Relaxed structures: Pd2AuZn3

The amount of Ag in Pd2AuZn3 was varied, by putting it in place of one Pd atom in cells of 24 and 12 atoms. In each cell the atoms and the lattice relaxed.

Pd2AuZn3 (P4/mmm), relaxed in r2SCAN+SOC:
{"group": "P4/mmm", "cell": {"a": 2.942, "c": 10.033}, "sites": [["Au", "1a", 0, 0, 0], ["Pd", "2g", 0, 0, 0.3392], ["Zn", "1d", 0.5, 0.5, 0.5], ["Zn", "2h", 0.5, 0.5, 0.1781]]}

Pd2AuZn3 (P4/mmm), relaxed in HSE06:
{"group": "P4/mmm", "cell": {"a": 2.963, "c": 10.099}, "sites": [["Au", "1a", 0, 0, 0], ["Pd", "2g", 0, 0, 0.3399], ["Zn", "1d", 0.5, 0.5, 0.5], ["Zn", "2h", 0.5, 0.5, 0.179]]}

Ag substituting for Pd in Pd2AuZn3 (P4/mmm), 12.5% Ag, relaxed in r2SCAN:
{"group": "I4mm", "cell": {"a": 5.968, "c": 19.748}, "sites": [["Ag", "2a", 0, 0, 0.1659], ["Au", "2a", 0, 0, 0.0099], ["Au", "2a", 0, 0, 0.4889], ["Au", "4b", 0, 0.5, 0.4994], ["Pd", "2a", 0, 0, 0.332], ["Pd", "2a", 0, 0, 0.6739], ["Pd", "2a", 0, 0, 0.8292], ["Pd", "4b", 0, 0.5, 0.1699], ["Pd", "4b", 0, 0.5, 0.3308], ["Zn", "8c", 0.2354, 0.2354, 0.5876], ["Zn", "8c", 0.2415, 0.2415, 0.9107], ["Zn", "8c", 0.2491, 0.2491, 0.2516]]}

Ag substituting for Pd in Pd2AuZn3 (P4/mmm), 12.5% Ag, relaxed in PBEsol:
{"group": "I4mm", "cell": {"a": 5.848, "c": 20.18}, "sites": [["Ag", "2a", 0, 0, 0.1643], ["Au", "2a", 0, 0, 0.0092], ["Au", "2a", 0, 0, 0.4898], ["Au", "4b", 0, 0.5, 0.4996], ["Pd", "2a", 0, 0, 0.3339], ["Pd", "2a", 0, 0, 0.6742], ["Pd", "2a", 0, 0, 0.8284], ["Pd", "4b", 0, 0.5, 0.1696], ["Pd", "4b", 0, 0.5, 0.3309], ["Zn", "8c", 0.2352, 0.2352, 0.5874], ["Zn", "8c", 0.2408, 0.2408, 0.9111], ["Zn", "8c", 0.2472, 0.2472, 0.2514]]}

Ag substituting for Pd in Pd2AuZn3 (P4/mmm), 12.5% Ag, relaxed in r2SCAN+SOC:
{"group": "I4mm", "cell": {"a": 5.948, "c": 19.823}, "sites": [["Ag", "2a", 0, 0, 0.1653], ["Au", "2a", 0, 0, 0.0106], ["Au", "2a", 0, 0, 0.4881], ["Au", "4b", 0, 0.5, 0.4995], ["Pd", "2a", 0, 0, 0.3326], ["Pd", "2a", 0, 0, 0.6742], ["Pd", "2a", 0, 0, 0.829], ["Pd", "4b", 0, 0.5, 0.1697], ["Pd", "4b", 0, 0.5, 0.331], ["Zn", "8c", 0.2346, 0.2346, 0.5872], ["Zn", "8c", 0.2406, 0.2406, 0.9112], ["Zn", "8c", 0.2485, 0.2485, 0.2516]]}

Ag substituting for Pd in Pd2AuZn3 (P4/mmm), 12.5% Ag, relaxed in HSE06:
{"group": "I4mm", "cell": {"a": 6.015, "c": 19.811}, "sites": [["Ag", "2a", 0, 0, 0.1672], ["Au", "2a", 0, 0, 0.0071], ["Au", "2a", 0, 0, 0.491], ["Au", "4b", 0, 0.5, 0.4993], ["Pd", "2a", 0, 0, 0.3308], ["Pd", "2a", 0, 0, 0.6727], ["Pd", "2a", 0, 0, 0.8307], ["Pd", "4b", 0, 0.5, 0.1699], ["Pd", "4b", 0, 0.5, 0.331], ["Zn", "8c", 0.2381, 0.2381, 0.5876], ["Zn", "8c", 0.2445, 0.2445, 0.9105], ["Zn", "8c", 0.2482, 0.2482, 0.7519]]}

Ag substituting for Pd in Pd2AuZn3 (P4/mmm), 25% Ag, relaxed in r2SCAN:
12
Lattice="-2.9906 2.9906 0 -2.9906 -2.9906 0 2.9906 0 9.9069" pbc="T T T"
Au -2.991 0 0.004
Zn -1.495 -1.495 1.713
Zn -1.495 1.495 1.713
Pd -2.991 0 3.363
Ag 0 0 3.375
Zn -1.495 -1.495 5.021
Zn -1.495 1.495 5.021
Pd -2.991 0 6.558
Pd 0 0 6.579
Zn -1.495 -1.495 8.127
Zn -1.495 1.495 8.127
Au -2.991 0 9.839

Ag substituting for Pd in Pd2AuZn3 (P4/mmm), 25% Ag, relaxed in PBEsol:
12
Lattice="-2.9298 2.9298 0 -2.9298 -2.9298 0 2.9298 0 10.1373" pbc="T T T"
Au -2.93 0 0.011
Zn -1.465 -1.465 1.752
Zn -1.465 1.465 1.752
Pd -2.93 0 3.44
Ag 0 0 3.445
Zn -1.465 -1.465 5.13
Zn -1.465 1.465 5.13
Pd -2.93 0 6.712
Pd 0 0 6.731
Zn -1.465 -1.465 8.325
Zn -1.465 1.465 8.325
Au -2.93 0 10.071

Ag substituting for Pd in Pd2AuZn3 (P4/mmm), 25% Ag, relaxed in r2SCAN+SOC:
12
Lattice="-2.9851 2.9851 0 -2.9851 -2.9851 0 2.9851 0 9.9179" pbc="T T T"
Au -2.985 0 0.006
Zn -1.493 -1.493 1.707
Zn -1.493 1.493 1.707
Pd -2.985 0 3.364
Ag 0 0 3.375
Zn -1.493 -1.493 5.026
Zn -1.493 1.493 5.026
Pd -2.985 0 6.569
Pd 0 0 6.589
Zn -1.493 -1.493 8.145
Zn -1.493 1.493 8.145
Au -2.985 0 9.848

Ag substituting for Pd in Pd2AuZn3 (P4/mmm), 25% Ag, relaxed in HSE06:
12
Lattice="-3.0076 3.0076 0 -3.0076 -3.0076 0 3.0076 0 10.0012" pbc="T T T"
Au -3.008 0 0.003
Zn -1.504 -1.504 1.725
Zn -1.504 1.504 1.725
Pd -3.008 0 3.393
Ag 0 0 3.407
Zn -1.504 -1.504 5.078
Zn -1.504 1.504 5.078
Pd -3.008 0 6.624
Pd 0 0 6.646
Zn -1.504 -1.504 8.201
Zn -1.504 1.504 8.201
Au -3.008 0 9.926
